Relaxed structures: GaAl3P4

One point defect at a time was put into GaAl3P4: P vacancy (site 2 of 4); Ga-on-P antisite (site 2 of 4). The perfect cell has 32 atoms. Its lattice was held, and the atoms relaxed.

GaAl3P4 (P1), relaxed in r2SCAN (VASP):
32
Lattice="-5.2442 -1.9335 -6.5913 -6.4109 5.8004 0.0011 7.5777 1.9335 -6.5935" pbc="T T T"
P -3.495 3.867 -11.948
Ga -1.163 3.867 -11.536
P -0.58 1.933 -10.298
Al 1.752 1.934 -9.891
Al -4.659 3.867 -9.889
P -4.081 1.934 -8.652
P 2.33 3.867 -8.654
P -4.081 5.801 -8.652
Al -1.751 1.933 -8.239
Al -8.161 3.867 -8.237
Al -1.751 5.8 -8.239
P -1.163 0 -7.005
P -7.574 1.933 -7.004
P 5.248 1.933 -7.006
P -1.163 3.867 -7.005
Al -5.242 -1.933 -6.59
Al 1.169 0 -6.591
Al -5.242 1.934 -6.59
Al 1.169 3.867 -6.591
P -4.662 0 -5.356
P 1.749 1.934 -5.357
P -4.662 3.867 -5.356
Ga -2.33 0 -4.944
Ga 4.081 1.933 -4.945
Ga -2.33 3.867 -4.944
P -1.747 1.933 -3.706
P -8.158 3.867 -3.705
P -1.747 5.8 -3.706
Al 0.585 1.934 -3.298
Al -5.826 3.867 -3.297
P -5.248 5.801 -2.06
Al -2.917 1.933 -1.646

GaAl3P4 (started in P1), relaxed in PBEsol (VASP) (doubtful: it relaxed to a cell whose proportions differ from the given one's by over 8%):
{"group": "Cm", "cell": {"a": 12.812, "b": 3.864, "c": 6.69, "beta": 100.04}, "sites": [["Al", "2a", 0.0002, 0, 0.0004], ["Al", "2a", 0.2498, 0, 0.7502], ["Al", "2a", 0.5, 0, 0.4994], ["Ga", "2a", 0.25, 0.5, 0.2501], ["P", "2a", 0.0621, 0, 0.6873], ["P", "2a", 0.0629, 0.5, 0.1875], ["P", "2a", 0.3123, 0, 0.4371], ["P", "2a", 0.3125, 0.5, 0.938]]}

A neutral P vacancy (site 2 of 4) in GaAl3P4 (P1), 32-atom cell, spin-polarized, relaxed in r2SCAN (VASP):
31
Lattice="-5.2442 -1.9335 -6.5913 -6.4109 5.8004 0.0011 7.5777 1.9335 -6.5935" pbc="T T T"
P -3.512 3.85 -11.946
Ga -1.188 3.875 -11.54
P -0.579 1.949 -10.281
Al 1.758 1.889 -9.864
Al -4.644 3.831 -9.854
P 2.341 3.869 -8.707
P -4.054 5.753 -8.595
P -4.096 1.945 -8.505
Al -8.178 3.878 -8.25
Al -1.722 1.909 -8.198
Al -1.706 5.793 -8.249
P -1.078 -0.046 -6.961
P -7.607 1.941 -7.006
P 5.251 1.943 -7.02
P -1.148 3.866 -7.012
Al 1.179 3.849 -6.615
Al -5.118 5.687 -6.467
Al -5.322 2.029 -6.4
P -4.665 -0.014 -5.356
P 1.764 1.92 -5.319
Ga -2.504 4.018 -5.042
Ga -2.327 0.035 -4.945
Ga 4.107 1.953 -4.927
P -1.808 2.032 -3.771
P -8.156 3.883 -3.738
P -1.727 5.825 -3.692
Al -5.798 3.773 -3.539
Al 0.536 1.981 -3.267
P -5.262 5.742 -2.182
Al -2.908 1.94 -1.68
Al -6.4 5.776 -0.061

A neutral P vacancy (site 2 of 4) in GaAl3P4 (P1), 32-atom cell, spin-polarized, relaxed in PBEsol (VASP) (doubtful: it relaxed to a cell whose proportions differ from the given one's by over 8%):
31
Lattice="-5.2404 -1.9321 -6.5864 -6.4062 5.7962 0.001 7.572 1.9321 -6.5884" pbc="T T T"
P -3.509 3.846 -11.937
Ga -1.189 3.878 -11.532
P -0.578 1.955 -10.276
Al 1.76 1.881 -9.853
Al -4.638 3.819 -9.843
P 2.333 3.874 -8.706
P -4.054 5.741 -8.579
P -4.094 1.938 -8.479
Al -1.702 5.788 -8.251
Al -1.713 1.896 -8.187
Al -8.178 3.884 -8.241
P -7.602 1.944 -6.997
P 5.241 1.943 -7.012
P -1.161 3.862 -7.001
P -1.046 -0.053 -6.942
Al 1.173 3.84 -6.609
Al -5.316 2.049 -6.369
Al -5.069 5.627 -6.416
P -4.657 -0.017 -5.355
P 1.765 1.912 -5.312
Ga -2.537 4.038 -5.049
Ga -2.323 0.041 -4.95
Ga 4.102 1.961 -4.921
P -1.828 2.051 -3.788
P -8.142 3.888 -3.746
P -1.733 5.824 -3.693
Al -5.776 3.765 -3.575
Al 0.522 1.989 -3.267
P -5.266 5.733 -2.199
Al -2.906 1.941 -1.683
Al -6.396 5.768 -0.072

A neutral Ga-on-P antisite (site 2 of 4) in GaAl3P4 (P1), 32-atom cell, spin-polarized, relaxed in r2SCAN (VASP):
32
Lattice="-5.2442 -1.9335 -6.5913 -6.4109 5.8004 0.0011 7.5777 1.9335 -6.5935" pbc="T T T"
Al -4.067 5.8 -13.173
P -3.492 3.868 -11.944
Ga -1.171 3.859 -11.531
P -0.592 1.925 -10.299
Al 1.733 1.935 -9.887
Al -4.649 3.89 -9.881
P -4.081 1.947 -8.666
P 2.344 3.866 -8.678
P -4.086 5.812 -8.63
Al -8.146 3.853 -8.261
Al -1.759 1.96 -8.238
Al -1.764 5.799 -8.197
P -1.237 0.01 -7.024
P -7.617 1.918 -7.016
P 5.259 1.943 -7.007
P -1.088 3.866 -7.023
Al -5.31 1.839 -6.66
Al 1.064 0.089 -6.636
Al 1.213 3.87 -6.602
P 1.771 1.938 -5.352
P -4.666 -0.001 -5.34
Ga -4.576 3.877 -5.324
Ga -2.243 3.843 -4.957
Ga -2.335 0.019 -4.931
Ga 4.102 1.914 -4.945
P -1.679 1.916 -3.694
P -8.239 3.869 -3.69
P -1.704 5.801 -3.703
Al 0.621 1.917 -3.291
Al -5.951 3.881 -3.227
P -5.231 5.796 -2.044
Al -2.907 1.923 -1.68

A neutral Ga-on-P antisite (site 2 of 4) in GaAl3P4 (P1), 32-atom cell, spin-polarized, relaxed in PBEsol (VASP) (doubtful: it relaxed to a cell whose proportions differ from the given one's by over 8%):
32
Lattice="-5.2404 -1.9321 -6.5864 -6.4062 5.7962 0.001 7.572 1.9321 -6.5884" pbc="T T T"
P -3.485 3.867 -11.934
Ga -1.171 3.854 -11.519
P -0.596 1.919 -10.296
Al 1.729 1.935 -9.879
Al -4.648 3.892 -9.876
P -4.082 1.948 -8.662
P 2.343 3.868 -8.675
P -4.086 5.81 -8.621
Al -8.136 3.846 -8.256
Al -1.761 1.96 -8.234
Al -1.764 5.796 -8.187
P -1.245 0.01 -7.017
P -7.611 1.916 -7.002
P 5.255 1.944 -6.997
P -1.086 3.862 -7.014
Al 1.058 0.082 -6.625
Al -5.3 1.848 -6.648
Al -11.634 3.867 -6.574
Al 1.216 3.868 -6.597
P -4.656 0.003 -5.332
P 1.776 1.936 -5.349
Ga -4.573 3.882 -5.319
Ga -2.241 3.83 -4.955
Ga -2.334 0.015 -4.927
Ga 4.098 1.91 -4.942
P -1.674 1.91 -3.696
P -8.241 3.864 -3.691
P -1.708 5.791 -3.71
Al 0.627 1.913 -3.288
Al -5.948 3.881 -3.234
P -5.225 5.789 -2.041
Al -2.902 1.924 -1.68
